Relaxed structures: NbO2

Biaxial strain was applied to NbO2 in the (001) plane. Positive strain is tensile. The atoms and the rest of the lattice relaxed, so that the only stress is the imposed one.

NbO2 (I41/a), relaxed in HSE06 (our DFT code):
{"group": "I4_1/a", "origin": 2, "cell": {"a": 13.712, "c": 5.937}, "sites": [["Nb", "16f", 0.1141, 0.3751, 0.9732], ["Nb", "16f", 0.1251, 0.1147, 0.7204], ["O", "16f", 0.0131, 0.1255, 0.4941], ["O", "16f", 0.0253, 0.1247, 0.0011], ["O", "16f", 0.1249, 0.4867, 0.7553], ["O", "16f", 0.125, 0.4757, 0.2499]]}

NbO2 (I41/a), relaxed in PBEsol (our DFT code):
{"group": "I4_1/a", "origin": 2, "cell": {"a": 13.633, "c": 5.992}, "sites": [["Nb", "16f", 0.1128, 0.3774, 0.9739], ["Nb", "16f", 0.1244, 0.1173, 0.722], ["O", "16f", 0.0134, 0.1272, 0.4821], ["O", "16f", 0.0278, 0.1229, 0.008], ["O", "16f", 0.1247, 0.4765, 0.2488], ["O", "16f", 0.126, 0.4873, 0.7545]]}

NbO2 (I41/a), relaxed in vdW-DF3-opt1 (Quantum ESPRESSO):
{"group": "I4_1/a", "origin": 2, "cell": {"a": 13.673, "c": 6.011}, "sites": [["Nb", "16f", 0.1131, 0.3768, 0.9742], ["Nb", "16f", 0.1249, 0.1168, 0.7214], ["O", "16f", 0.0131, 0.1266, 0.4843], ["O", "16f", 0.0275, 0.1234, 0.0063], ["O", "16f", 0.1248, 0.4762, 0.2484], ["O", "16f", 0.1256, 0.4875, 0.7563]]}

NbO2 (I41/a), relaxed in rev-vdW-DF2 (CP2K):
{"group": "I4_1/a", "origin": 2, "cell": {"a": 13.724, "c": 6.041}, "sites": [["Nb", "16f", 0.1131, 0.3764, 0.9735], ["Nb", "16f", 0.1251, 0.1161, 0.7209], ["O", "16f", 0.0132, 0.1264, 0.4865], ["O", "16f", 0.0274, 0.1239, 0.0053], ["O", "16f", 0.1249, 0.4759, 0.2483], ["O", "16f", 0.1254, 0.4872, 0.7567]]}

NbO2 (I41/a), -1% biaxial strain in the (001) plane, relaxed in HSE06 (our DFT code):
{"group": "I4_1/a", "origin": 2, "cell": {"a": 13.573, "c": 5.992}, "sites": [["Nb", "16f", 0.1137, 0.3753, 0.9723], ["Nb", "16f", 0.1251, 0.1147, 0.7196], ["O", "16f", 0.0128, 0.1257, 0.4922], ["O", "16f", 0.0263, 0.1246, 0.0019], ["O", "16f", 0.1249, 0.4871, 0.7564], ["O", "16f", 0.1249, 0.4751, 0.2494]]}

NbO2 (I41/a), -1% biaxial strain in the (001) plane, relaxed in PBEsol (our DFT code):
{"group": "I4_1/a", "origin": 2, "cell": {"a": 13.493, "c": 6.049}, "sites": [["Nb", "16f", 0.1114, 0.3793, 0.9737], ["Nb", "16f", 0.1239, 0.1185, 0.7212], ["O", "16f", 0.014, 0.1283, 0.4767], ["O", "16f", 0.0299, 0.1221, 0.0102], ["O", "16f", 0.124, 0.4765, 0.2507], ["O", "16f", 0.1266, 0.4879, 0.7521]]}

NbO2 (I41/a), -1% biaxial strain in the (001) plane, relaxed in r2SCAN (our DFT code):
{"group": "I4_1/a", "origin": 2, "cell": {"a": 13.592, "c": 6.046}, "sites": [["Nb", "16f", 0.1133, 0.3761, 0.9727], ["Nb", "16f", 0.1252, 0.1157, 0.72], ["O", "16f", 0.0127, 0.1262, 0.4877], ["O", "16f", 0.0272, 0.1241, 0.0042], ["O", "16f", 0.1248, 0.4756, 0.2485], ["O", "16f", 0.1252, 0.4875, 0.7576]]}

NbO2 (I41/a), -1% biaxial strain in the (001) plane, relaxed in vdW-DF3-opt1 (Quantum ESPRESSO):
{"group": "I4_1/a", "origin": 2, "cell": {"a": 13.539, "c": 6.066}, "sites": [["Nb", "16f", 0.1119, 0.3783, 0.9737], ["Nb", "16f", 0.1244, 0.1177, 0.721], ["O", "16f", 0.0136, 0.1277, 0.4798], ["O", "16f", 0.0293, 0.1227, 0.0086], ["O", "16f", 0.1243, 0.4761, 0.2498], ["O", "16f", 0.1262, 0.4879, 0.754]]}

NbO2 (I41/a), -1% biaxial strain in the (001) plane, relaxed in rev-vdW-DF2 (CP2K):
{"group": "I4_1/a", "origin": 2, "cell": {"a": 13.587, "c": 6.097}, "sites": [["Nb", "16f", 0.1123, 0.3773, 0.9727], ["Nb", "16f", 0.1246, 0.1165, 0.7205], ["O", "16f", 0.0133, 0.1271, 0.4832], ["O", "16f", 0.0287, 0.1231, 0.007], ["O", "16f", 0.1247, 0.4754, 0.2489], ["O", "16f", 0.1258, 0.4875, 0.7552]]}

NbO2 (I41/a), -0.5% biaxial strain in the (001) plane, relaxed in HSE06 (our DFT code):
{"group": "I4_1/a", "origin": 2, "cell": {"a": 13.641, "c": 5.965}, "sites": [["Nb", "16f", 0.1139, 0.3753, 0.9727], ["Nb", "16f", 0.1251, 0.1147, 0.7199], ["O", "16f", 0.013, 0.1256, 0.4931], ["O", "16f", 0.0258, 0.1247, 0.0015], ["O", "16f", 0.1248, 0.4869, 0.7558], ["O", "16f", 0.1249, 0.4755, 0.2496]]}

NbO2 (I41/a), -0.5% biaxial strain in the (001) plane, relaxed in PBEsol (our DFT code):
{"group": "I4_1/a", "origin": 2, "cell": {"a": 13.561, "c": 6.021}, "sites": [["Nb", "16f", 0.1121, 0.3783, 0.9739], ["Nb", "16f", 0.1243, 0.1179, 0.7213], ["O", "16f", 0.0137, 0.1277, 0.4794], ["O", "16f", 0.0289, 0.1226, 0.0089], ["O", "16f", 0.1244, 0.4765, 0.2497], ["O", "16f", 0.1262, 0.4876, 0.7538]]}

NbO2 (I41/a), -0.5% biaxial strain in the (001) plane, relaxed in r2SCAN (our DFT code):
{"group": "I4_1/a", "origin": 2, "cell": {"a": 13.66, "c": 6.017}, "sites": [["Nb", "16f", 0.1136, 0.3759, 0.973], ["Nb", "16f", 0.1252, 0.1157, 0.7204], ["O", "16f", 0.0128, 0.126, 0.4888], ["O", "16f", 0.0266, 0.1243, 0.0038], ["O", "16f", 0.1249, 0.4759, 0.2485], ["O", "16f", 0.1251, 0.4874, 0.7575]]}

NbO2 (I41/a), -0.5% biaxial strain in the (001) plane, relaxed in vdW-DF3-opt1 (Quantum ESPRESSO):
{"group": "I4_1/a", "origin": 2, "cell": {"a": 13.607, "c": 6.038}, "sites": [["Nb", "16f", 0.1125, 0.3775, 0.9739], ["Nb", "16f", 0.1247, 0.1172, 0.7212], ["O", "16f", 0.0133, 0.1271, 0.4821], ["O", "16f", 0.0284, 0.1231, 0.0074], ["O", "16f", 0.1246, 0.4762, 0.249], ["O", "16f", 0.1259, 0.4877, 0.7552]]}

NbO2 (I41/a), -0.5% biaxial strain in the (001) plane, relaxed in rev-vdW-DF2 (CP2K):
{"group": "I4_1/a", "origin": 2, "cell": {"a": 13.656, "c": 6.068}, "sites": [["Nb", "16f", 0.1127, 0.3769, 0.9733], ["Nb", "16f", 0.1249, 0.1163, 0.7204], ["O", "16f", 0.0132, 0.1266, 0.4848], ["O", "16f", 0.0281, 0.1235, 0.006], ["O", "16f", 0.1248, 0.4757, 0.2489], ["O", "16f", 0.1255, 0.4874, 0.7564]]}

NbO2 (I41/a), +0.5% biaxial strain in the (001) plane, relaxed in HSE06 (our DFT code):
{"group": "I4_1/a", "origin": 2, "cell": {"a": 13.778, "c": 5.914}, "sites": [["Nb", "16f", 0.1142, 0.3752, 0.9736], ["Nb", "16f", 0.1252, 0.1148, 0.7208], ["O", "16f", 0.0134, 0.1254, 0.4947], ["O", "16f", 0.0249, 0.1248, 0.0007], ["O", "16f", 0.1248, 0.4865, 0.7547], ["O", "16f", 0.125, 0.4762, 0.2501]]}

NbO2 (I41/a), +0.5% biaxial strain in the (001) plane, relaxed in PBEsol (our DFT code):
{"group": "I4_1/a", "origin": 2, "cell": {"a": 13.698, "c": 5.966}, "sites": [["Nb", "16f", 0.1133, 0.3768, 0.9747], ["Nb", "16f", 0.1248, 0.117, 0.7218], ["O", "16f", 0.0133, 0.1267, 0.4838], ["O", "16f", 0.0271, 0.1233, 0.0067], ["O", "16f", 0.1248, 0.4767, 0.2484], ["O", "16f", 0.1257, 0.4871, 0.756]]}

NbO2 (I41/a), +0.5% biaxial strain in the (001) plane, relaxed in r2SCAN (our DFT code):
{"group": "I4_1/a", "origin": 2, "cell": {"a": 13.798, "c": 5.963}, "sites": [["Nb", "16f", 0.1141, 0.3755, 0.9741], ["Nb", "16f", 0.1252, 0.1156, 0.721], ["O", "16f", 0.0129, 0.1257, 0.4906], ["O", "16f", 0.0254, 0.1244, 0.0029], ["O", "16f", 0.125, 0.4766, 0.2486], ["O", "16f", 0.125, 0.487, 0.757]]}

NbO2 (I41/a), +0.5% biaxial strain in the (001) plane, relaxed in vdW-DF3-opt1 (Quantum ESPRESSO):
{"group": "I4_1/a", "origin": 2, "cell": {"a": 13.744, "c": 5.983}, "sites": [["Nb", "16f", 0.1137, 0.3763, 0.9747], ["Nb", "16f", 0.1251, 0.1165, 0.7217], ["O", "16f", 0.0131, 0.1262, 0.4863], ["O", "16f", 0.0267, 0.1238, 0.0052], ["O", "16f", 0.125, 0.4765, 0.248], ["O", "16f", 0.1254, 0.4872, 0.757]]}

NbO2 (I41/a), +0.5% biaxial strain in the (001) plane, relaxed in rev-vdW-DF2 (CP2K):
{"group": "I4_1/a", "origin": 2, "cell": {"a": 13.793, "c": 6.014}, "sites": [["Nb", "16f", 0.1135, 0.3761, 0.9745], ["Nb", "16f", 0.1251, 0.116, 0.7207], ["O", "16f", 0.0132, 0.1261, 0.4869], ["O", "16f", 0.0267, 0.1241, 0.0044], ["O", "16f", 0.125, 0.4762, 0.2485], ["O", "16f", 0.1253, 0.4869, 0.7571]]}

NbO2 (I41/a), +1% biaxial strain in the (001) plane, relaxed in HSE06 (our DFT code):
{"group": "I4_1/a", "origin": 2, "cell": {"a": 13.847, "c": 5.89}, "sites": [["Nb", "16f", 0.1144, 0.3751, 0.9742], ["Nb", "16f", 0.1251, 0.1148, 0.7211], ["O", "16f", 0.0136, 0.1253, 0.4953], ["O", "16f", 0.0244, 0.1248, 0.0003], ["O", "16f", 0.1248, 0.4862, 0.7543], ["O", "16f", 0.125, 0.4765, 0.2504]]}

NbO2 (I41/a), +1% biaxial strain in the (001) plane, relaxed in PBEsol (our DFT code):
{"group": "I4_1/a", "origin": 2, "cell": {"a": 13.766, "c": 5.939}, "sites": [["Nb", "16f", 0.1137, 0.3764, 0.9752], ["Nb", "16f", 0.1249, 0.1168, 0.7221], ["O", "16f", 0.0133, 0.1262, 0.4855], ["O", "16f", 0.0263, 0.1236, 0.0059], ["O", "16f", 0.125, 0.477, 0.248], ["O", "16f", 0.1255, 0.4868, 0.7565]]}

NbO2 (I41/a), +1% biaxial strain in the (001) plane, relaxed in r2SCAN (our DFT code):
{"group": "I4_1/a", "origin": 2, "cell": {"a": 13.866, "c": 5.938}, "sites": [["Nb", "16f", 0.1143, 0.3754, 0.9747], ["Nb", "16f", 0.1252, 0.1155, 0.7212], ["O", "16f", 0.013, 0.1256, 0.4914], ["O", "16f", 0.0248, 0.1245, 0.0025], ["O", "16f", 0.125, 0.4867, 0.7567], ["O", "16f", 0.1251, 0.4769, 0.2487]]}

NbO2 (I41/a), +1% biaxial strain in the (001) plane, relaxed in vdW-DF3-opt1 (Quantum ESPRESSO):
{"group": "I4_1/a", "origin": 2, "cell": {"a": 13.812, "c": 5.956}, "sites": [["Nb", "16f", 0.114, 0.376, 0.9753], ["Nb", "16f", 0.1251, 0.1165, 0.7221], ["O", "16f", 0.0131, 0.1259, 0.4873], ["O", "16f", 0.026, 0.1239, 0.0048], ["O", "16f", 0.1251, 0.4768, 0.2478], ["O", "16f", 0.1254, 0.487, 0.757]]}

NbO2 (I41/a), +1% biaxial strain in the (001) plane, relaxed in rev-vdW-DF2 (CP2K):
{"group": "I4_1/a", "origin": 2, "cell": {"a": 13.862, "c": 5.988}, "sites": [["Nb", "16f", 0.1137, 0.3759, 0.9751], ["Nb", "16f", 0.1251, 0.1159, 0.721], ["O", "16f", 0.0132, 0.1259, 0.4879], ["O", "16f", 0.0262, 0.1242, 0.0039], ["O", "16f", 0.1251, 0.4766, 0.2484], ["O", "16f", 0.1252, 0.4867, 0.757]]}

NbO2 (I41/a), +1% biaxial strain in the (001) plane, other dimensions held, relaxed in HSE06 (our DFT code):
{"group": "I4_1/a", "origin": 2, "cell": {"a": 13.847, "c": 5.938}, "sites": [["Nb", "16f", 0.1144, 0.3749, 0.9739], ["Nb", "16f", 0.1249, 0.1145, 0.7198], ["O", "16f", 0.0136, 0.1254, 0.4947], ["O", "16f", 0.0243, 0.1248, 0.0001], ["O", "16f", 0.1249, 0.486, 0.7549], ["O", "16f", 0.1251, 0.4764, 0.2509]]}

NbO2 (I41/a), +1% biaxial strain in the (001) plane, other dimensions held, relaxed in PBEsol (our DFT code):
{"group": "I4_1/a", "origin": 2, "cell": {"a": 13.766, "c": 5.993}, "sites": [["Nb", "16f", 0.1136, 0.3763, 0.9746], ["Nb", "16f", 0.1249, 0.1166, 0.7213], ["O", "16f", 0.0134, 0.1262, 0.4853], ["O", "16f", 0.0264, 0.1237, 0.0058], ["O", "16f", 0.1249, 0.477, 0.248], ["O", "16f", 0.1255, 0.4866, 0.757]]}

NbO2 (I41/a), +1% biaxial strain in the (001) plane, other dimensions held, relaxed in r2SCAN (our DFT code):
{"group": "I4_1/a", "origin": 2, "cell": {"a": 13.866, "c": 5.99}, "sites": [["Nb", "16f", 0.1143, 0.3754, 0.9744], ["Nb", "16f", 0.125, 0.1153, 0.72], ["O", "16f", 0.0131, 0.1257, 0.4907], ["O", "16f", 0.0248, 0.1244, 0.0022], ["O", "16f", 0.125, 0.4865, 0.7567], ["O", "16f", 0.1251, 0.4769, 0.2495]]}

NbO2 (I41/a), +1% biaxial strain in the (001) plane, other dimensions held, relaxed in vdW-DF3-opt1 (Quantum ESPRESSO):
{"group": "I4_1/a", "origin": 2, "cell": {"a": 13.812, "c": 6.011}, "sites": [["Nb", "16f", 0.1139, 0.376, 0.9746], ["Nb", "16f", 0.125, 0.1163, 0.7213], ["O", "16f", 0.0132, 0.1259, 0.4871], ["O", "16f", 0.0261, 0.124, 0.0048], ["O", "16f", 0.125, 0.4768, 0.248], ["O", "16f", 0.1253, 0.4868, 0.7572]]}

NbO2 (I41/a), +1% biaxial strain in the (001) plane, other dimensions held, relaxed in rev-vdW-DF2 (CP2K):
{"group": "I4_1/a", "origin": 2, "cell": {"a": 13.862, "c": 6.041}, "sites": [["Nb", "16f", 0.1137, 0.3758, 0.9746], ["Nb", "16f", 0.125, 0.1157, 0.7201], ["O", "16f", 0.0133, 0.1259, 0.4879], ["O", "16f", 0.0261, 0.1243, 0.0038], ["O", "16f", 0.125, 0.4765, 0.2486], ["O", "16f", 0.1252, 0.4865, 0.7577]]}
